Relaxed structures: MgF2

Films of MgF2 with (110) faces were cut to different thicknesses. Each has the bulk's composition, and bare surfaces. The in-plane lattice was held at the bulk's, and all atoms relaxed.

The (110) surface of MgF2 (P42/mnm), 9.8 Å film, relaxed in PBEsol:
18
Lattice="3.0623 0 0 0 6.5603 0 0 0 22.1399" pbc="T T F"
F 0 0 6.511
Mg 1.531 0 7.644
F 1.531 2.051 7.666
F 1.531 4.509 7.666
Mg 0 3.28 7.863
F 0 0 9.071
F 0 3.28 9.79
Mg 0 0 11.07
F 1.531 1.307 11.07
Mg 1.531 3.28 11.07
F 1.531 5.254 11.07
F 0 3.28 12.35
F 0 0 13.069
Mg 0 3.28 14.277
Mg 1.531 0 14.496
F 1.531 2.051 14.474
F 1.531 4.509 14.474
F 0 0 15.629

The (110) surface of MgF2 (P42/mnm), 13.1 Å film, relaxed in PBEsol:
24
Lattice="3.0623 0 0 0 6.5603 0 0 0 25.4201" pbc="T T F"
F 0 0 6.454
Mg 1.531 0 7.58
F 1.531 2.05 7.69
F 1.531 4.51 7.69
Mg 0 3.28 7.926
F 0 0 9.008
F 0 3.28 9.855
Mg 0 0 10.971
F 1.531 1.297 11.05
F 1.531 5.263 11.05
Mg 1.531 3.28 11.17
F 0 3.28 12.433
F 0 0 12.987
Mg 1.531 0 14.25
F 1.531 1.983 14.37
Mg 0 3.28 14.449
F 1.531 4.577 14.37
F 0 0 15.565
F 0 3.28 16.412
Mg 0 0 17.494
F 1.531 1.23 17.73
F 1.531 5.33 17.73
Mg 1.531 3.28 17.84
F 0 3.28 18.967

The (110) surface of MgF2 (P42/mnm), 16.4 Å film, relaxed in PBEsol:
30
Lattice="3.0623 0 0 0 6.5603 0 0 0 28.7003" pbc="T T F"
F 0 0 6.482
Mg 1.531 0 7.612
F 1.531 2.05 7.675
F 1.531 4.51 7.675
Mg 0 3.28 7.891
F 0 0 9.04
F 0 3.28 9.818
Mg 0 0 11.021
F 1.531 1.298 11.064
Mg 1.531 3.28 11.119
F 1.531 5.262 11.064
F 0 3.28 12.378
F 0 0 13.047
Mg 1.531 0 14.35
F 1.531 1.992 14.35
Mg 0 3.28 14.35
F 1.531 4.568 14.35
F 0 0 15.653
F 0 3.28 16.322
F 1.531 1.298 17.636
Mg 1.531 3.28 17.581
F 1.531 5.262 17.636
Mg 0 0 17.679
F 0 3.28 18.883
F 0 0 19.66
Mg 0 3.28 20.809
F 1.531 2.05 21.025
F 1.531 4.51 21.025
Mg 1.531 0 21.089
F 0 0 22.218
